Relaxed structures: HfTiB2

Biaxial strain was applied to HfTiB2 in the (001) plane. Positive strain is tensile. Indices refer to the conventional cell of the ordered crystal (Pmc21). The atoms and the rest of the lattice relaxed, so that the only stress is the imposed one.

HfTiB2 (Pmc21), -1.5% biaxial strain in the (001) plane, relaxed in PBEsol (Quantum ESPRESSO):
{"group": "Pmc2_1", "cell": {"a": 3.075, "b": 4.666, "c": 6.332}, "sites": [["B", "2a", 0, 0.3318, 0.0269], ["B", "2b", 0.5, 0.1395, 0.9692], ["Hf", "2b", 0.5, 0.3714, 0.324], ["Ti", "2a", 0, 0.1256, 0.6799]]}

HfTiB2 (Pmc21), -3% biaxial strain in the (001) plane, relaxed in PBEsol (Quantum ESPRESSO):
{"group": "Pmc2_1", "cell": {"a": 3.028, "b": 4.595, "c": 6.386}, "sites": [["B", "2a", 0, 0.334, 0.0273], ["B", "2b", 0.5, 0.1387, 0.9698], ["Hf", "2b", 0.5, 0.3701, 0.3232], ["Ti", "2a", 0, 0.128, 0.6798]]}

HfTiB2 (Pmc21), -4.5% biaxial strain in the (001) plane, relaxed in PBEsol (Quantum ESPRESSO):
{"group": "Pmc2_1", "cell": {"a": 2.981, "b": 4.524, "c": 6.444}, "sites": [["B", "2a", 0, 0.3363, 0.0276], ["B", "2b", 0.5, 0.1378, 0.9704], ["Hf", "2b", 0.5, 0.3688, 0.3224], ["Ti", "2a", 0, 0.1303, 0.6796]]}

HfTiB2 (Pmc21), -4.5% biaxial strain in the (001) plane, other dimensions held, relaxed in PBEsol (Quantum ESPRESSO):
{"group": "Pmc2_1", "cell": {"a": 2.981, "b": 4.524, "c": 6.281}, "sites": [["B", "2a", 0, 0.3348, 0.0277], ["B", "2b", 0.5, 0.1376, 0.9694], ["Hf", "2b", 0.5, 0.3693, 0.3236], ["Ti", "2a", 0, 0.1295, 0.6793]]}
